Crystal record: Sc6MnGa5 (Immm)

The starting structure is a calculated one from the Alexandria database (agm006133312).

How was it computed?
The geometry is from r2SCAN (our DFT code, 500 eV cutoff) under symmetry constraints. Single-point runs followed with the hybrid HSE06 (our DFT code). Values from PBEsol (our DFT code) follow a separate relaxation.

Computing times, on virtual CPUs of a shared AMD EPYC server
Method | k-points | One run
r2SCAN (our DFT code) | 7×7×7 | 2 min on 1 CPU
r2SCAN (GPAW) | 7×7×7 | not given
PBEsol (our DFT code) | 7×7×7 | 79 s on 1 CPU
r2SCAN (our DFT code, second run) | 7×7×7 | 91 s on 1 CPU
HSE06 (our DFT code) | 7×7×7 | 75 s on 16 CPUs
HISS (our DFT code) | 7×7×7 | 62 s on 16 CPUs
One run is the wall time to compute the 12-atom cell from scratch, at fixed geometry with those k-points, plus any analysis of its bands, orbitals and charges, which differs between methods.

The properties listed below are for a state with no moment on Mn. The formation energy's elemental references include antiferromagnetic fcc Mn. HSE06 tends to make a metal's bands too wide and its moments too large, so a GGA is often nearer to measurement. The density of states is a broadened average over interpolated bands, and can be 20% or more from the value at the Fermi level itself.

What does the calculation predict?
Property | r2SCAN | HSE06 | PBEsol
Formation energy (eV/atom) | −0.554 | n/a | −0.561
Volume per atom (Å³) | 18.00 | n/a | 17.50
Bulk modulus (GPa) | n/a | n/a | 94
Density of states within 0.4 eV of E_F (states/eV per atom) | 0.37 | 0.28 | 0.43

It has no band gap in r2SCAN, and the states at the Fermi level are mainly Sc d. It has none in HSE06 or HISS either. The machine-learned potential SevenNet-l3i5 disagrees on the bulk modulus, giving 70 GPa.

What is known of its stability?
At 0 K, PBEsol finds no imaginary vibration at the zone centre, though the machine-learned potential SevenNet-l3i5 finds it unstable, with imaginary vibration at the zone centre (down to 34i cm⁻¹).

Where are the atoms?
The crystal is orthorhombic (Immm). Its primitive cell in POSCAR format:
Sc6MnGa5
1.0
-4.6829 0 0
0 6.5884 0
2.3414 -3.2942 -7.0001
Sc Mn Ga
6 1 5
Direct
0 0.2433 0
0 0.7567 0
0.6631 0.9179 0.3263
0.3369 0.0821 0.6737
0.6631 0.4084 0.3263
0.3369 0.5916 0.6737
0.5 0 0
0.5 0.5 0
0.8377 0.8377 0.6754
0.1623 0.1623 0.3246
0.1672 0.6672 0.3343
0.8328 0.3328 0.6657